Relaxed structures: TiWN

One point defect at a time was put into TiWN: W-on-Ti antisite; Ti interstitial. The perfect cell has 27 atoms. Its lattice was held, and the atoms relaxed.

A neutral W-on-Ti antisite in TiWN (P31m), 27-atom cell, relaxed in PBE (VASP):
27
Lattice="5.1393 0 4.8073 -2.5697 4.4508 4.8073 -2.5697 -4.4508 4.8073" pbc="T T T"
Ti -0.862 -1.476 3.604
Ti 1.709 0.009 3.604
W -0.831 1.439 3.612
N 0.001 -0.002 4.845
N -2.56 4.434 4.812
W -1.72 -2.995 6.001
W 0.855 -1.481 5.988
W -1.711 0.02 5.997
W 3.454 -0.008 6.001
W 0.838 1.491 5.997
W -1.712 2.966 5.992
N 0.005 -2.96 7.225
N -2.577 -1.48 7.199
N 2.561 -1.484 7.225
N -2.574 1.486 7.236
N 2.57 1.492 7.199
N 0 2.972 7.236
Ti 1.711 -2.964 8.43
Ti -0.877 -1.487 8.418
Ti -3.429 -0.007 8.415
Ti 1.727 0.016 8.418
Ti -0.859 1.488 8.432
Ti 1.721 2.966 8.415
N -0.002 0.003 9.604
W 0.845 -1.464 10.771
W -1.694 0.007 10.807
W 0.841 1.471 10.807

A neutral Ti interstitial in TiWN (P31m), 27-atom cell, relaxed in PBE (VASP):
28
Lattice="5.1393 0 4.8073 -2.5697 4.4508 4.8073 -2.5697 -4.4508 4.8073" pbc="T T T"
Ti -0.929 0 2.942
Ti 1.67 0 3.539
Ti -0.793 -2.004 3.801
Ti -0.793 2.004 3.801
N 0.003 0 4.739
W 3.182 0 5.604
W -1.722 0 5.847
W -1.849 -3.036 5.99
W 0.809 -1.468 5.985
W 0.809 1.468 5.985
W -1.849 3.036 5.99
N -0.056 -2.991 7.149
N -2.535 -1.399 7.102
N -2.535 1.399 7.102
N -0.056 2.991 7.149
N 2.648 -1.423 7.177
N 2.648 1.423 7.177
Ti 1.69 -2.951 8.282
Ti -0.814 -1.47 8.335
Ti -0.814 1.47 8.335
Ti 1.69 2.951 8.282
Ti -3.5 0 8.378
Ti 1.64 0 8.354
N -0.032 0 9.579
W 0.828 -1.465 10.747
W -1.791 0 10.691
W 0.828 1.465 10.747
N -0.087 0 14.278
